Relaxed structures: TiNbZn2

One point defect at a time was put into TiNbZn2: Ti vacancy; Zn vacancy; H interstitial. The perfect cell has 32 atoms. Its lattice was held, and the atoms relaxed.

TiNbZn2 (P4/mmm), relaxed in PBEsol:
{"group": "P4/mmm", "cell": {"a": 3.947, "c": 3.88}, "sites": [["Nb", "1c", 0.5, 0.5, 0], ["Ti", "1a", 0, 0, 0], ["Zn", "2e", 0, 0.5, 0.5]]}

A neutral Ti vacancy in TiNbZn2 (P4/mmm), 32-atom cell, relaxed in r2SCAN:
{"group": "I4/mmm", "cell": {"a": 7.961, "c": 15.62}, "sites": [["Nb", "8f", 0.25, 0.25, 0.25], ["Nb", "8h", 0.246, 0.246, 0], ["Ti", "2b", 0, 0, 0.5], ["Ti", "4c", 0, 0.5, 0], ["Ti", "4d", 0, 0.5, 0.25], ["Ti", "4e", 0, 0, 0.2502], ["Zn", "16n", 0, 0.2468, 0.1235], ["Zn", "16n", 0, 0.2476, 0.3759]]}

A neutral Ti vacancy in TiNbZn2 (P4/mmm), 32-atom cell, relaxed in PBEsol:
{"group": "I4/mmm", "cell": {"a": 7.894, "c": 15.519}, "sites": [["Nb", "8f", 0.25, 0.25, 0.25], ["Nb", "8h", 0.246, 0.246, 0], ["Ti", "2b", 0, 0, 0.5], ["Ti", "4c", 0, 0.5, 0], ["Ti", "4d", 0, 0.5, 0.25], ["Ti", "4e", 0, 0, 0.2509], ["Zn", "16n", 0, 0.2459, 0.1235], ["Zn", "16n", 0, 0.2483, 0.3759]]}

A neutral Zn vacancy in TiNbZn2 (P4/mmm), 32-atom cell, relaxed in r2SCAN:
{"group": "Immm", "cell": {"a": 7.961, "b": 7.961, "c": 15.62}, "sites": [["Nb", "8l", 0, 0.2491, 0.1254], ["Nb", "8l", 0, 0.2501, 0.3765], ["Ti", "8m", 0.2462, 0.5, 0.3785], ["Ti", "8m", 0.2481, 0, 0.3736], ["Zn", "2a", 0, 0, 0], ["Zn", "2c", 0, 0, 0.5], ["Zn", "2d", 0, 0.5, 0], ["Zn", "4i", 0, 0, 0.2495], ["Zn", "4j", 0, 0.5, 0.2518], ["Zn", "8k", 0.25, 0.25, 0.25], ["Zn", "8n", 0.2483, 0.2555, 0]]}

A neutral Zn vacancy in TiNbZn2 (P4/mmm), 32-atom cell, relaxed in PBEsol:
{"group": "Immm", "cell": {"a": 7.894, "b": 7.894, "c": 15.519}, "sites": [["Nb", "8l", 0, 0.2489, 0.1253], ["Nb", "8l", 0, 0.2507, 0.3767], ["Ti", "8m", 0.2453, 0.5, 0.3789], ["Ti", "8m", 0.2483, 0, 0.3737], ["Zn", "2a", 0, 0, 0], ["Zn", "2c", 0, 0, 0.5], ["Zn", "2d", 0, 0.5, 0], ["Zn", "4i", 0, 0, 0.2495], ["Zn", "4j", 0, 0.5, 0.2514], ["Zn", "8k", 0.25, 0.25, 0.25], ["Zn", "8n", 0.2483, 0.2555, 0]]}

A neutral H interstitial in TiNbZn2 (P4/mmm), 32-atom cell, relaxed in r2SCAN:
{"group": "Immm", "cell": {"a": 7.961, "b": 7.961, "c": 15.62}, "sites": [["H", "2d", 0, 0.5, 0], ["Nb", "4g", 0, 0.2481, 0], ["Nb", "4h", 0, 0.2498, 0.5], ["Nb", "8l", 0, 0.2495, 0.25], ["Ti", "4e", 0.2496, 0, 0], ["Ti", "4f", 0.2469, 0, 0.5], ["Ti", "8m", 0.2492, 0, 0.2496], ["Zn", "4i", 0, 0, 0.1251], ["Zn", "4i", 0, 0, 0.3748], ["Zn", "4j", 0, 0.5, 0.13], ["Zn", "4j", 0, 0.5, 0.3751], ["Zn", "16o", 0.2498, 0.2497, 0.375]]}

A neutral H interstitial in TiNbZn2 (P4/mmm), 32-atom cell, relaxed in PBEsol:
{"group": "Immm", "cell": {"a": 7.894, "b": 7.894, "c": 15.519}, "sites": [["H", "2d", 0, 0.5, 0], ["Nb", "4g", 0, 0.2478, 0], ["Nb", "4h", 0, 0.2499, 0.5], ["Nb", "8l", 0, 0.2495, 0.2501], ["Ti", "4e", 0.2494, 0, 0], ["Ti", "4f", 0.2466, 0, 0.5], ["Ti", "8m", 0.2494, 0, 0.2496], ["Zn", "4i", 0, 0, 0.1252], ["Zn", "4i", 0, 0, 0.3748], ["Zn", "4j", 0, 0.5, 0.1298], ["Zn", "4j", 0, 0.5, 0.3751], ["Zn", "16o", 0.2498, 0.2496, 0.375]]}
